Relaxed structures: CdGa2SnO6

One point defect at a time was put into CdGa2SnO6: O vacancy (next to 3 Sn); Ga vacancy; Sn-on-Ga antisite. The perfect cell has 30 atoms. Its lattice was held, and the atoms relaxed.

CdGa2SnO6 (P-3m1), relaxed in PBEsol (VASP):
{"group": "P-3m1", "cell": {"a": 3.228, "c": 13.545}, "sites": [["Cd", "1a", 0, 0, 0], ["Ga", "2d", "1/3", "2/3", 0.2271], ["O", "2c", 0, 0, 0.2682], ["O", "2d", "1/3", "2/3", 0.0952], ["O", "2d", "1/3", "2/3", 0.4277], ["Sn", "1b", 0, 0, 0.5]]}

A neutral O vacancy (next to 3 Sn) in CdGa2SnO6 (P-3m1), 30-atom cell, relaxed in PBEsol (VASP):
29
Lattice="4.8415 -2.7952 0 -4.8415 -2.7952 0 0 0 -13.5447" pbc="T T T"
O -0.039 -3.706 -12.366
O -3.208 -3.709 -12.293
O -1.624 -0.962 -12.294
Ga -0.086 -3.681 -10.605
Ga 3.131 -3.635 -10.526
Ga 1.482 -0.9 -10.525
O -0.087 -5.504 -9.964
O 1.493 -2.77 -9.962
O -1.718 -2.738 -9.873
O 3.283 -3.424 -7.565
O 1.374 -1.127 -7.567
Sn -1.563 -2.826 -7.431
Sn 1.74 -2.699 -6.277
Sn -0.021 -0.16 -6.258
O -3.216 -1.871 -6.071
O -1.498 -4.622 -5.426
O 0.025 -1.995 -5.43
O 1.691 -2.93 -3.703
O -4.689 -2.802 -3.71
O -1.633 -2.787 -3.551
Ga -1.544 -4.677 -3.25
Ga 0.05 -1.924 -3.248
Ga -3.166 -1.903 -2.981
O 0.066 -1.867 -1.436
O 3.265 -1.923 -1.438
O 1.594 -4.652 -1.212
Cd -1.576 -2.82 -0.161
Cd 1.637 -2.75 -0.075
Cd -0.03 -0.047 -0.071

A neutral Ga vacancy in CdGa2SnO6 (P-3m1), 30-atom cell, spin-polarized, relaxed in PBEsol (VASP):
29
Lattice="4.8415 -2.7952 0 -4.8415 -2.7952 0 0 0 -13.5447" pbc="T T T"
Cd -1.59 -2.811 -13.48
Cd 1.599 -2.745 -13.48
Cd 0.065 -5.538 -13.384
O 3.267 -3.69 -12.367
O -0.015 -3.664 -12.128
O 1.648 -0.955 -12.128
Ga 3.268 -3.689 -10.551
Ga -3.216 -3.722 -10.201
Ga -0.002 -3.697 -10.201
O 4.814 -2.797 -10.055
O 1.704 -2.849 -10.026
O -1.628 -2.669 -10.026
O -0.033 -3.548 -8.17
O 1.74 -1.028 -8.17
O 3.368 -3.632 -7.609
Sn -1.657 -2.817 -7.131
Sn 1.561 -2.8 -7.131
O 1.499 -4.711 -6.124
O -1.835 -4.48 -5.902
O 0.031 -2.123 -5.902
Sn 4.626 -2.905 -5.834
O 4.45 -3.007 -3.816
O -1.482 -2.907 -3.441
O 1.571 -2.603 -3.441
Ga -0.038 -1.907 -3.005
Ga 3.158 -1.853 -3.005
O -1.525 -4.684 -1.14
O 1.609 -4.647 -1.053
O 0.01 -1.752 -1.14

A neutral Sn-on-Ga antisite in CdGa2SnO6 (P-3m1), 30-atom cell, relaxed in PBEsol (VASP):
{"group": "P31m", "cell": {"a": 5.59, "c": 13.545}, "sites": [["Cd", "3c", 0, 0.3292, 0.9947], ["Ga", "2b", "1/3", "2/3", 0.2184], ["Ga", "3c", 0, 0.6673, 0.7698], ["O", "1a", 0, 0, 0.1027], ["O", "1a", 0, 0, 0.4222], ["O", "2b", "1/3", "2/3", 0.0877], ["O", "2b", "1/3", "2/3", 0.4334], ["O", "3c", 0, 0.3344, 0.7308], ["O", "3c", 0, 0.3679, 0.2702], ["O", "3c", 0, 0.667, 0.9022], ["O", "3c", 0, 0.6729, 0.5768], ["Sn", "1a", 0, 0, 0.2471], ["Sn", "3c", 0, 0.3359, 0.5052]]}
